TaNbMn2Fe2 (Imm2)

This crystal was derived from NbMnFe (Imma) by making a 1 + 1 superlattice of Nb and Ta (001) planes.

How was it computed?
VASP relaxed the cell in r2SCAN, with PBE PAW potentials (Mn_pv, Fe, Nb_sv, Ta_pv), a 500 eV cutoff, Gaussian smearing of 0.1 eV. A copy was also relaxed with PBEsol (VASP) and the machine-learned potential PET-OMat-S.

Computing times, on virtual CPUs of a shared Intel Xeon server
Method | k-points | One run
r2SCAN (VASP) | 9×9×9 | not given
r2SCAN (GPAW) | 9×9×9 | 4.8 min on 8 CPUs
PBEsol (VASP) | 9×9×9 | not given
v2-sregTM (VASP) | 9×9×9 | not given
PET-OMat-S | n/a | under 1 s on 1 CPU
One run is the wall time to compute the 6-atom cell from scratch, at fixed geometry with those k-points, plus any analysis of its bands, orbitals and charges, which differs between methods.

The properties listed below are for a state with no moment on Fe or Mn. The formation energy's elemental references include antiferromagnetic fcc Mn. The density of states is a broadened average over interpolated bands, and can be 20% or more from the value at the Fermi level itself. The k-mesh alone can make changes of about 3% in the density of states, so its trend here is hardly resolved. A review of the runs doubts the formation energy from r2SCAN (VASP), as a missing or small moment may come from starting with too little spin, or none.

What does the calculation predict?
Method | Formation energy (eV/atom) | Volume per atom (Å³) | Bulk modulus (GPa) | Density of states within 0.4 eV of E_F (states/eV per atom)
r2SCAN | 0.160 | 12.65 | n/a | 1.34
PBEsol | −0.227 | 12.47 | n/a | 1.41
PET-OMat-S | −0.192 | 13.01 | 183 | n/a

It has no band gap in r2SCAN, and the states at the Fermi level are mainly Fe d and Mn d.

What is known of its stability?
At 0 K, PET-OMat-S finds no imaginary vibration in a supercell of 48 atoms. In r2SCAN it is unstable against its elements.

Where are the atoms?
data_TaNbMn2Fe2
_symmetry_space_group_name_H-M 'Imm2'
_symmetry_Int_Tables_number 44
_cell_length_a 4.668
_cell_length_b 4.845
_cell_length_c 6.714
_cell_angle_alpha 90
_cell_angle_beta 90
_cell_angle_gamma 90
loop_
_atom_site_label
_atom_site_fract_x
_atom_site_fract_y
_atom_site_fract_z
Mn1 0.2511 0 0.7497
Fe1 0 0.2509 0.0005
Ta1 0 0 0.3776
Nb1 0.5 0 0.1218